Tetragonal Ti2MoSi2 from first principles

This crystal was modelled from Ta2MoSi2 (P4/mbm) by replacing Ta by V, then replacing V by Ti.

How was it computed?
Structure relaxed by r2SCAN in our DFT code. Relaxed separately: the hybrid HSE06 (our DFT code) and the machine-learned potential PET-OMat-S.

Computing times, on virtual CPUs of a shared AMD EPYC server
Method | k-points | One run
r2SCAN (our DFT code) | 5×5×9 | 50 s on 1 CPU
r2SCAN (VASP) | 5×5×9 | not given
TPSS (VASP) | 5×5×9 | not given
M11-L (VASP) | 5×5×9 | not given
HSE06 (our DFT code) | 5×5×9 | 2.8 min on 4 CPUs
PET-OMat-S | n/a | under 1 s on 1 CPU
One run is the wall time to compute the 10-atom cell from scratch, at fixed geometry with those k-points, plus any analysis of its bands, orbitals and charges, which differs between methods.

HSE06 tends to make a metal's bands too wide and its moments too large, so a GGA is often nearer to measurement. The density of states is a broadened average over interpolated bands, and can be 20% or more from the value at the Fermi level itself.

Where are the atoms?
{"space_group": "P4/mbm (No. 127)", "abc_angstrom": [6.513, 6.513, 3.476], "angles": [90, 90, 90], "sites": [["Si", "4h", 0.1284, 0.3716, 0.5], ["Mo", "2b", 0, 0, 0.5], ["Ti", "4g", 0.3279, 0.1721, 0]]}

What does the calculation predict?
Method | Formation energy (eV/atom) | Volume per atom (Å³) | Bulk modulus (GPa) | Density of states at E_F (states/eV per atom)
r2SCAN | −0.758 | 14.75 | n/a | 0.38
HSE06 | −0.797 | 14.57 | 191 | 0.28
PET-OMat-S | −0.730 | 14.89 | 172 | n/a

It has no band gap in r2SCAN, and the states at the Fermi level are mainly Ti d and Mo d. It has none in HSE06 either.

What is known of its stability?
At 0 K, PET-OMat-S finds no imaginary vibration in a supercell of 20 atoms.